Crystal record: Sn2Si6Ge3C5 (Imm2)

This crystal was modelled from SnSi3Ge4 (Amm2; itself made from SiGe by substitution) by replacing 62.5% of the Ge by C in an ordered pattern.

PBE: plane-wave DFT (GPAW), gave the structure
MACE-MPA-0: machine-learned potential, relaxed for itself

Computing times, on virtual CPUs of a shared server
Method | k-points | One run
PBE (GPAW) | 6×6×6 | 3 min on 6 CPUs
MACE-MPA-0 | n/a | under 1 s on 1 CPU
One run is the wall time to compute the 16-atom cell from scratch, at fixed geometry with those k-points, plus any analysis of its bands, orbitals and charges, which differs between methods.

The density of states is a broadened average over interpolated bands, and can be 20% or more from the value at the Fermi level itself. The formation energy's elemental references include diamond-cubic C.

The crystal is orthorhombic (Imm2). Its primitive cell in extended XYZ format, in Å:
16
Lattice="-6.6793 0 0 3.3397 -3.6344 5.1431 -3.3397 3.6344 5.1431" pbc="T T T"
Si 1.67 -1.817 2.837
Si -5.009 1.625 7.856
Si -5.009 1.817 2.837
Si -5.009 -1.625 7.856
Si -6.514 0 5.008
Si -3.505 0 5.008
Ge -5.009 0 1.495
Ge -1.67 0 1.551
Ge -1.67 0 6.472
C 0.012 -1.638 3.797
C -3.352 -1.638 3.797
C -6.667 1.638 3.797
C -3.352 1.638 3.797
C -5.009 0 6.374
Sn -0.008 0 9.904
Sn -3.332 0 9.904

At 0 K, MACE-MPA-0 finds it unstable, with imaginary vibration at the zone centre (down to 61i cm⁻¹). In PBE it is unstable against its elements.

Method | Formation energy (eV/atom) | Volume per atom (Å³) | Density of states within 0.4 eV of E_F (states/eV per atom)
PBE | 0.503 | 15.61 | 0.14
MACE-MPA-0 | 0.382 | 15.56 | n/a

It has no band gap in PBE. The tight-binding model GFN1-xTB has no result, as it failed a test of convergence.